Relaxed structures: CdBr2

Biaxial strain was applied to CdBr2 in the (0001) plane. Positive strain is tensile. The atoms and the rest of the lattice relaxed, so that the only stress is the imposed one.

CdBr2 (R-3m), relaxed in rev-vdW-DF2 (VASP):
{"group": "R-3m", "cell": {"a": 4.008, "c": 18.851}, "sites": [["Br", "6c", 0, 0, 0.2495], ["Cd", "3a", 0, 0, 0]]}

CdBr2 (R-3m), -1.2% biaxial strain in the (0001) plane, relaxed in rev-vdW-DF2 (VASP):
{"group": "R-3m", "cell": {"a": 3.96, "c": 19.041}, "sites": [["Br", "6c", 0, 0, 0.2491], ["Cd", "3a", 0, 0, 0]]}

CdBr2 (R-3m), +1.2% biaxial strain in the (0001) plane, relaxed in rev-vdW-DF2 (VASP):
{"group": "R-3m", "cell": {"a": 4.056, "c": 18.662}, "sites": [["Br", "6c", 0, 0, 0.2499], ["Cd", "3a", 0, 0, 0]]}

CdBr2 (R-3m), +2.4% biaxial strain in the (0001) plane, relaxed in rev-vdW-DF2 (VASP):
{"group": "R-3m", "cell": {"a": 4.104, "c": 18.463}, "sites": [["Br", "6c", 0, 0, 0.2503], ["Cd", "3a", 0, 0, 0]]}

CdBr2 (R-3m), +2.4% biaxial strain in the (0001) plane, other dimensions held, relaxed in rev-vdW-DF2 (VASP):
{"group": "R-3m", "cell": {"a": 4.104, "c": 18.851}, "sites": [["Br", "6c", 0, 0, 0.2516], ["Cd", "3a", 0, 0, 0]]}
